Relaxed structures: Ag5CdSn2

In Ag5CdSn2, one Cd atom in 4 was replaced by Mg, Zn or Hg. All runs used one cell of 32 atoms, in which the atoms and the lattice relaxed.

Mg substituting for Cd in Ag5CdSn2 (Pmm2), 1 in 4, relaxed in PBEsol:
{"group": "Imm2", "cell": {"a": 9.497, "b": 12.067, "c": 10.439}, "sites": [["Ag", "4d", 0, 0.1266, 0.1659], ["Ag", "4d", 0, 0.1274, 0.6701], ["Ag", "4d", 0, 0.3725, 0.167], ["Ag", "4d", 0, 0.375, 0.6665], ["Ag", "8e", 0.2491, 0.1277, 0.8327], ["Ag", "8e", 0.2496, 0.2502, 0.5867], ["Ag", "8e", 0.2497, 0.3727, 0.8315], ["Cd", "2a", 0, 0, 0.4048], ["Cd", "2b", 0, 0.5, 0.4038], ["Cd", "2b", 0, 0.5, 0.9071], ["Mg", "2a", 0, 0, 0.906], ["Sn", "4c", 0.2484, 0, 0.5928], ["Sn", "4c", 0.2494, 0, 0.0898], ["Sn", "4d", 0, 0.2494, 0.418], ["Sn", "4d", 0, 0.2502, 0.9171]]}

Zn substituting for Cd in Ag5CdSn2 (Pmm2), 1 in 4, relaxed in PBEsol:
{"group": "Imm2", "cell": {"a": 9.474, "b": 12.007, "c": 10.459}, "sites": [["Ag", "4d", 0, 0.1246, 0.6698], ["Ag", "4d", 0, 0.127, 0.1676], ["Ag", "4d", 0, 0.3734, 0.1694], ["Ag", "4d", 0, 0.3737, 0.6673], ["Ag", "8e", 0.2467, 0.1242, 0.8331], ["Ag", "8e", 0.249, 0.3705, 0.8314], ["Ag", "8e", 0.2496, 0.2492, 0.5879], ["Cd", "2a", 0, 0, 0.4045], ["Cd", "2b", 0, 0.5, 0.4077], ["Cd", "2b", 0, 0.5, 0.9041], ["Sn", "4c", 0.2445, 0, 0.0875], ["Sn", "4c", 0.249, 0.5, 0.0883], ["Sn", "4d", 0, 0.2451, 0.9193], ["Sn", "4d", 0, 0.2504, 0.4189], ["Zn", "2a", 0, 0, 0.8975]]}

Hg substituting for Cd in Ag5CdSn2 (Pmm2), 1 in 4, relaxed in PBEsol:
{"group": "Imm2", "cell": {"a": 9.477, "b": 12.128, "c": 10.479}, "sites": [["Ag", "4d", 0, 0.1276, 0.1702], ["Ag", "4d", 0, 0.1279, 0.6648], ["Ag", "4d", 0, 0.3723, 0.669], ["Ag", "4d", 0, 0.373, 0.1671], ["Ag", "8e", 0.2484, 0.3709, 0.3302], ["Ag", "8e", 0.2494, 0.249, 0.0867], ["Ag", "8e", 0.2497, 0.3717, 0.8325], ["Cd", "2a", 0, 0, 0.4052], ["Cd", "2b", 0, 0.5, 0.4059], ["Cd", "2b", 0, 0.5, 0.9045], ["Hg", "2a", 0, 0, 0.9034], ["Sn", "4c", 0.2494, 0.5, 0.0906], ["Sn", "4c", 0.2498, 0, 0.0914], ["Sn", "4d", 0, 0.2488, 0.9194], ["Sn", "4d", 0, 0.2505, 0.4192]]}
